Magnetic moments of Li2PdFeF7 (Imma)

The starting structure is that of Na2NiAlF7 (Imma), with Al replaced by Fe, Na replaced by Li, and Ni replaced by Pd.

VASP relaxed the atoms and the lattice in PBE+U, with PBE PAW potentials (Li_sv, F, Fe_pv, Pd), a 520 eV cutoff, Gaussian smearing of 0.05 eV, U = 5.3 eV on Fe d and 4×4×4 k-points along the computed cell's own vectors. r2SCAN was run once at that geometry, with no U, from the same starting spins. The spins are collinear and spin–orbit coupling is left out, so no moment has an orbital part. An atom's moment is the part within a sphere round it, so the atoms' moments needn't add up to the cell's. In a test, such moments on V to Ni lay typically 0.2 to 0.4 μB from measured ordered moments. In a test, a search of spin orders like the one below ended with antiparallel spins for three in four known antiferromagnets, and with parallel ones for seven in eight ferromagnets.

Computing times, on virtual CPUs of a shared Intel Xeon server
Method | k-points | Work | Runs | Total CPU time
PBE+U (VASP) | 4×4×4 | 1 cell of 22 atoms, relaxed | 4 | 2.4 h
r2SCAN (VASP) | 4×4×4 | 1 cell of 22 atoms, fixed geometry | 1 | 2.8 h
A total includes any relaxation, mostly from another method's geometry, and further runs for band edges, spin states, other properties or references, whose cells and meshes can differ.

A machine-learned potential finds that the relaxed structure, once disturbed, distorts and gains about 68 meV per atom or more. The PBE+U formation energy is against the pure elements, each relaxed by the same method but with no U on Fe. It includes the fitted corrections of Wang et al. (2021) that the Materials Project uses: −0.462 eV for each F and −2.256 eV for each Fe. In a test on known compounds, such values lay typically 0.05 eV per atom from measured enthalpies, and over 0.18 in one case of ten. It doesn't show whether the crystal is stable against other compounds.

The crystal is orthorhombic, Imma (No. 74), with a = 7.620 Å, b = 10.661 Å, c = 7.101 Å. These and the sites are of the conventional cell, and the computed one has 22 atoms.

Element | Site | Position | Spin moment in PBE+U (μB) | Spin moment in r2SCAN (μB)
Li | 4d | 1/4, 1/4, 3/4 | 0.00 | 0.00
Li | 4a | 0, 0, 0 | 0.00 | 0.00
F | 16j | 0.3101, 0.1259, 0.0124 | 0.00 | 0.03
F | 4e | 0, 1/4, 0.1065 | −0.17 | −0.15
F | 8h | 0, 0.5420, 0.2374 | 0.08 | 0.10
Fe | 4b | 0, 0, 1/2 | 4.40 | 4.26
Pd | 4c | 1/4, 1/4, 1/4 | −1.44 | −1.52

Property | Method and value
Net spin moment of the 22-atom cell | PBE+U gives 6.00 μB, r2SCAN gives 6.00 μB
Formation energy | PBE+U gives −2.428 eV/atom
Volume | PBE+U gives 13.11 Å³ per atom

In PBE+U the state given has antiparallel spins that don't cancel, and a gap at the computed k-points. Its spins started with sizes of 5 μB on Fe. The crystal was first relaxed from a start with parallel spins, and one other pattern of signs was then tried at that geometry. The first state is the one given. The other had antiparallel spins that cancel, and lay 275 meV per atom of Fe above it. An order that wasn't tried may lie lower. The relaxation kept the symmetry of the atoms and their starting spins. Any distortions of under 0.02 Å were then averaged out.